Relaxed structures: W5MoN6

Hydrostatic pressure was applied to W5MoN6. The atoms and the lattice relaxed at each pressure.

W5MoN6 (P-6m2), relaxed in MS2 (VASP):
{"group": "P-6m2", "cell": {"a": 2.846, "c": 17.392}, "sites": [["Mo", "1a", 0, 0, 0], ["N", "2i", "2/3", "1/3", 0.0867], ["N", "2i", "2/3", "1/3", 0.2493], ["N", "2i", "2/3", "1/3", 0.4158], ["W", "1b", 0, 0, 0.5], ["W", "2g", 0, 0, 0.1662], ["W", "2g", 0, 0, 0.333]]}

W5MoN6 (P-6m2), relaxed in LDA (SIESTA):
{"group": "P-6m2", "cell": {"a": 2.833, "c": 17.139}, "sites": [["Mo", "1a", 0, 0, 0], ["N", "2i", "2/3", "1/3", 0.0861], ["N", "2i", "2/3", "1/3", 0.2492], ["N", "2i", "2/3", "1/3", 0.416], ["W", "1b", 0, 0, 0.5], ["W", "2g", 0, 0, 0.166], ["W", "2g", 0, 0, 0.3329]]}

W5MoN6 (P-6m2), at 5 GPa, relaxed in PBE (VASP):
{"group": "P-6m2", "cell": {"a": 2.856, "c": 17.357}, "sites": [["Mo", "1a", 0, 0, 0], ["N", "2i", "2/3", "1/3", 0.0861], ["N", "2i", "2/3", "1/3", 0.2491], ["N", "2i", "2/3", "1/3", 0.4159], ["W", "1b", 0, 0, 0.5], ["W", "2g", 0, 0, 0.1658], ["W", "2g", 0, 0, 0.3329]]}

W5MoN6 (P-6m2), at 5 GPa, relaxed in LDA (SIESTA):
{"group": "P-6m2", "cell": {"a": 2.821, "c": 17.088}, "sites": [["Mo", "1a", 0, 0, 0], ["N", "2i", "2/3", "1/3", 0.0859], ["N", "2i", "2/3", "1/3", 0.2492], ["N", "2i", "2/3", "1/3", 0.416], ["W", "1b", 0, 0, 0.5], ["W", "2g", 0, 0, 0.166], ["W", "2g", 0, 0, 0.333]]}

W5MoN6 (P-6m2), at 10 GPa, relaxed in PBE (VASP):
{"group": "P-6m2", "cell": {"a": 2.843, "c": 17.299}, "sites": [["Mo", "1a", 0, 0, 0], ["N", "2i", "2/3", "1/3", 0.0858], ["N", "2i", "2/3", "1/3", 0.249], ["N", "2i", "2/3", "1/3", 0.4159], ["W", "1b", 0, 0, 0.5], ["W", "2g", 0, 0, 0.1658], ["W", "2g", 0, 0, 0.3329]]}

W5MoN6 (P-6m2), at 10 GPa, relaxed in LDA (SIESTA):
{"group": "P-6m2", "cell": {"a": 2.809, "c": 17.041}, "sites": [["Mo", "1a", 0, 0, 0], ["N", "2i", "2/3", "1/3", 0.0856], ["N", "2i", "2/3", "1/3", 0.2492], ["N", "2i", "2/3", "1/3", 0.416], ["W", "1b", 0, 0, 0.5], ["W", "2g", 0, 0, 0.1659], ["W", "2g", 0, 0, 0.3329]]}

W5MoN6 (P-6m2), at 20 GPa, relaxed in PBE (VASP):
{"group": "P-6m2", "cell": {"a": 2.819, "c": 17.193}, "sites": [["Mo", "1a", 0, 0, 0], ["N", "2i", "2/3", "1/3", 0.0854], ["N", "2i", "2/3", "1/3", 0.2489], ["N", "2i", "2/3", "1/3", 0.416], ["W", "1b", 0, 0, 0.5], ["W", "2g", 0, 0, 0.1657], ["W", "2g", 0, 0, 0.3328]]}

W5MoN6 (P-6m2), at 20 GPa, relaxed in MS2 (VASP):
{"group": "P-6m2", "cell": {"a": 2.798, "c": 17.177}, "sites": [["Mo", "1a", 0, 0, 0], ["N", "2i", "2/3", "1/3", 0.0856], ["N", "2i", "2/3", "1/3", 0.2492], ["N", "2i", "2/3", "1/3", 0.4161], ["W", "1b", 0, 0, 0.5], ["W", "2g", 0, 0, 0.166], ["W", "2g", 0, 0, 0.333]]}

W5MoN6 (P-6m2), at 20 GPa, relaxed in LDA (SIESTA):
{"group": "P-6m2", "cell": {"a": 2.788, "c": 16.95}, "sites": [["Mo", "1a", 0, 0, 0], ["N", "2i", "2/3", "1/3", 0.0854], ["N", "2i", "2/3", "1/3", 0.2492], ["N", "2i", "2/3", "1/3", 0.4161], ["W", "1b", 0, 0, 0.5], ["W", "2g", 0, 0, 0.166], ["W", "2g", 0, 0, 0.333]]}
